Trigonal ZnGaAl from first principles

ZnGaAl was modelled from AuGaAl (R-3m; itself made from AuGa2 by substitution) by replacing Au by Zn.

PBEsol: plane-wave DFT (GPAW), gave the structure
PET-OMat-S: machine-learned potential, relaxed for itself

Computing times, on virtual CPUs of a shared server
Method | k-points | One run
PBEsol (GPAW) | 10×10×10 | 2.5 min on 4 CPUs
PET-OMat-S | n/a | under 1 s on 1 CPU
One run is the wall time to compute the 6-atom cell from scratch, at fixed geometry with those k-points, plus any analysis of its bands, orbitals and charges, which differs between methods.

The density of states is a broadened average over interpolated bands, and can be 20% or more from the value at the Fermi level itself.

The crystal is trigonal (R-3m). Its primitive cell in extended XYZ format, in Å:
6
Lattice="4.2165 0 0 -2.1082 -3.6516 0 0 2.4344 -6.8825" pbc="T T T"
Al 2.108 1.217 -6.045
Al 0 -2.434 -0.837
Ga 0 0 -2.551
Ga 2.108 -1.217 -4.332
Zn 2.108 -1.217 -1.73
Zn 0 0 -5.153

Property | Method and value
Formation energy (eV/atom) | PBEsol gives 0.039, PET-OMat-S gives 0.041
Volume per atom (Å³) | PBEsol gives 17.66, PET-OMat-S gives 18.46
Density of states at E_F (states/eV per atom) | PBEsol gives 0.33

It has no band gap in PBEsol.

At 0 K, PET-OMat-S finds almost no stiffness against one strain. In PBEsol it is unstable against its elements.